Computed properties of TaTi2PdSi4 (Pm)

This crystal was built from ZrTi2PtSi4 (Pm; itself made from TiSi by substitution) by replacing Pt by Pd, then replacing Zr by Ta.

PBEsol: plane-wave DFT (VASP), gave the structure

Computing times, on virtual CPUs of a shared server
Method | k-points | One run
PBEsol (VASP) | 8×10×6 | 3.8 min on 2 CPUs
r2SCAN+rVV10 (VASP) | 8×10×6 | 3.3 min on 8 CPUs
One run is the wall time to compute the 8-atom cell from scratch, at fixed geometry with those k-points, plus any analysis of its bands, orbitals and charges, which differs between methods.

The density of states is a broadened average over interpolated bands, and can be 20% or more from the value at the Fermi level itself.

The crystal is monoclinic, Pm (No. 6), with a = 5.141 Å, b = 3.617 Å, c = 6.426 Å, β = 98.0°. Its sites are Si 1b (0.911, 1/2, 0.593), 1a (0.142, 0, 0.428), 1a (0.313, 0, 0.917), 1b (0.630, 1/2, 0.060); Ti 1a (0.624, 0, 0.343), 1b (0.143, 1/2, 0.147); Ta 1b (0.419, 1/2, 0.645); Pd 1a (0.819, 0, 0.867).

Property | PBEsol
Formation energy (eV/atom) | −0.573
Volume per atom (Å³) | 14.79
Density of states at E_F (states/eV per atom) | 0.34

It has no band gap in PBEsol. The machine-learned potential PET-OMat-S has no result, as it relaxes the crystal to another structure.